Monoclinic InAgP2O6 from first principles

This crystal was modelled from InCuP2O6 (C2; itself made from ZnPS3 by substitution) by replacing Cu by Ag.

How was it computed?
PBE+D3(BJ): plane-wave DFT (VASP), gave the structure
MACE-MPA-0+D3(BJ): machine-learned potential, relaxed for itself

Computing times, on virtual CPUs of a shared server
Method | k-points | One run
PBE+D3(BJ) (VASP) | 6×6×5 | 3.1 min on 2 CPUs
MACE-MPA-0+D3(BJ) | n/a | under 1 s on 1 CPU
One run is the wall time to compute the 10-atom cell from scratch, at fixed geometry with those k-points, plus any analysis of its bands, orbitals and charges, which differs between methods.

A machine-learned potential finds that this structure, once disturbed, distorts and gains at least 113 meV per atom. The formation energy's elemental references include orthorhombic P.

Where are the atoms?
The crystal is monoclinic (C2). Its primitive cell in extended XYZ format, in Å:
10
Lattice="2.6652 -4.6052 -0.0074 2.6652 4.6052 -0.0074 -1.7363 0 5.3476" pbc="T T T"
O 2.618 1.171 3.938
O 0.976 1.171 1.395
O 3.843 0.247 1.401
O -0.249 0.247 3.932
O 0.537 -1.42 1.431
O 3.057 -1.42 3.901
P 3.581 -0.003 4.276
P 0.013 -0.003 1.057
Ag 2.665 -1.534 -0.007
In 2.665 1.544 -0.007

In has 6 O at 2.23 to 2.25 Å; Ag has 6 O at 2.55 to 2.57 Å; P has 3 O at 1.56 Å.

What does the calculation predict?
Property | PBE+D3(BJ) | MACE-MPA-0+D3(BJ)
Band gap (eV) | 1.05 | n/a
Formation energy (eV/atom) | −1.534 | −1.670
Volume per atom (Å³) | 13.12 | 13.87
Harmonic-mean electron mass (m_e) | 0.454 | n/a

In PBE+D3(BJ) the gap is indirect; the valence edge is mainly O p; the conduction edge is mainly In s, O s and Ag s.

What is known of its stability?
At 0 K, MACE-MPA-0+D3(BJ) finds it unstable, with imaginary vibration at the zone centre (down to 57i cm⁻¹).